Trigonal Y2AgC from first principles

The starting structure is a calculated one from the Alexandria database (agm001935814).

How was it computed?
r2SCAN: meta-GGA DFT (our DFT code), gave the structure
HSE06: hybrid DFT (our DFT code), relaxed for itself

Computing times, on virtual CPUs of a shared AMD EPYC server
Method | k-points | One run
r2SCAN (our DFT code) | 12×12×12 | 60 s on 1 CPU
r2SCAN (VASP) | 12×12×12 | not given
r2SCAN+SOC (our DFT code) | 12×12×12 | 67 s on 2 CPUs
mBEEF (VASP) | 12×12×12 | not given
HSE06 (our DFT code) | 10×10×10 | 43 s on 8 CPUs
HISS (our DFT code) | 10×10×10 | 48 s on 8 CPUs
One run is the wall time to compute the 4-atom cell from scratch, at fixed geometry with those k-points, plus any analysis of its bands, orbitals and charges, which differs between methods.

The formation energy's elemental references include diamond-cubic C. The plasma energy is the unscreened one, from the bands' slopes on the Fermi surface, which was sampled on a fine grid of its own, and not on the k-mesh. It is not the plasmon's energy, which is shifted by transitions between bands. Among metals that have been measured, Drude fits to optical data mostly come within 10% of such values for simple and noble metals. They are up to about 40% lower for transition metals and their compounds, and lower still for strongly correlated ones. The mean over directions is a root mean square. The product ρλ of resistivity and mean free path follows from the Fermi surface alone, which was sampled on a fine grid of its own, and not on the k-mesh. It assumes one mean free path λ for all electrons, and gives neither ρ nor λ by itself. The smaller it is, the less resistivity a thin film's or wire's surfaces add. As a guide to real films it is rough: among metals that have been measured, fits to resistivity against thickness match it for some, and are larger for most, at times tenfold. The mean over directions is a harmonic one, and can be far from the value in any one direction: here the values in the basal plane and along c differ by a factor of up to 1.6. HSE06 tends to make a metal's bands too wide and its moments too large, so a GGA is often nearer to measurement.

Where are the atoms?
The crystal is trigonal (R-3m). Its primitive cell in POSCAR format:
Y2AgC
1.0
-1.8415 3.1895 0
1.8415 3.1895 0
1.8415 -1.0632 -7.1746
C Y Ag
1 2 1
Direct
0 0.5 0.5
0.544 0.228 0.316
0.456 0.772 0.684
0 0 0

What is known of its stability?
At 0 K, PBEsol in our DFT code finds an imaginary vibration in a supercell of 256 atoms, which may only come from too few k-points.

What does the calculation predict?
Property | r2SCAN | HSE06
Formation energy (eV/atom) | −0.368 | −0.312
Volume per atom (Å³) | 21.07 | 21.28
Drude plasma energy (mean over directions), in eV | 3.54 | n/a
Resistivity times mean free path, ρλ (mean over directions), in 10⁻¹⁶ Ω m² | 13.6 | n/a

It has no band gap in r2SCAN. It has none in HSE06 or HISS either.